Tetragonal Cd2CoPtN from first principles

Cd2CoPtN was derived from Ca2CoPtN (P4/mmm) by replacing Ca by Cd.

Method
Our DFT code relaxed the cell in r2SCAN, with our DFT code's soft PAW datasets, plane waves to 500 eV, Gaussian smearing of 0.1 eV. A copy was also relaxed with the hybrid HSE06 (our DFT code) and PBEsol (our DFT code).

Computing times, on virtual CPUs of a shared Intel Xeon server
Method | k-points | One run
r2SCAN (our DFT code) | 7×7×11 | 44 s on 1 CPU
PBEsol (our DFT code) | 7×7×11 | 31 s on 1 CPU
revTPSS (VASP) | 7×7×11 | not given
TM (VASP) | 7×7×11 | not given
HSE06 (our DFT code) | 6×6×9 | 1.7 min on 2 CPUs
HSEsol (our DFT code) | 6×6×9 | 98 s on 2 CPUs
RPA@r2SCAN (VASP) | n/a | not given
PBEsol+DMFT (w2dynamics) | 12×8×8 | not given
One run is the wall time to compute the 5-atom cell from scratch, at fixed geometry with those k-points, plus any analysis of its bands, orbitals and charges, which differs between methods. The RPA's time for a cell covers about twenty starts of its program, on the primitive cell and several k-meshes, which count as one run. DMFT's k-points and times are for primitive cells, which can have fewer atoms, and one run covers its bands and all the iterations of its loop.

A machine-learned potential finds that this structure, once disturbed, distorts and gains at least 50 meV per atom. The properties listed below are for a state with no moment on Co. HSE06 tends to make a metal's bands too wide and its moments too large, so a GGA is often nearer to measurement. The density of states is a broadened average over interpolated bands, and can be 20% or more from the value at the Fermi level itself.

Structure
data_Cd2CoPtN
_symmetry_space_group_name_H-M 'P4/mmm'
_symmetry_Int_Tables_number 123
_cell_length_a 4.72
_cell_length_b 4.72
_cell_length_c 3.399
_cell_angle_alpha 90
_cell_angle_beta 90
_cell_angle_gamma 90
loop_
_atom_site_label
_atom_site_fract_x
_atom_site_fract_y
_atom_site_fract_z
N1 0 0 0.5
Cd1 0 0.5 0.5
Co1 0 0 0
Pt1 0.5 0.5 0

Stability
At 0 K, r2SCAN finds almost no stiffness against one strain. In r2SCAN it is unstable against its elements. The RPA's numerical error is about 5 meV per atom in a crystal with a clear gap and 15 in one without, or at times three times that, so it doesn't resolve smaller differences. Its formation energies count from magnetic elements whose own energies can be 0.1 to 0.2 eV per atom off. In RPA@r2SCAN (VASP), at the r2SCAN geometry, this crystal's formation energy from the elements is 0.200 eV/atom.

Properties
Formation energy (eV/atom): r2SCAN gives 0.180, HSE06 gives 0.288, PBEsol gives 0.171
Volume per atom (Å³): r2SCAN gives 15.14, HSE06 gives 15.18, PBEsol gives 14.77
Bulk modulus (GPa): HSE06 gives 131
Density of states at E_F (states/eV per atom): r2SCAN gives 0.40, HSE06 gives 0.24, PBEsol gives 0.46
Shear modulus (GPa): HSE06 gives 35
Debye temperature from elasticity (K): HSE06 gives 245

It has no band gap in r2SCAN. It has none in HSE06 or HSEsol either. Dynamical mean-field theory (PBEsol+DMFT in w2dynamics; U = 8.1 eV and J = 0.88 eV on Co d; a static U of 6 eV on N p) describes the paramagnet at 600 K. Such results depend on U and J, and some true Mott insulators stay metals. The paramagnet is a metal whose quasiparticles are damped, so its mass enhancement is rough. It has a mass enhancement of 2.9 and unscreened d moments of up to 1.1 μB.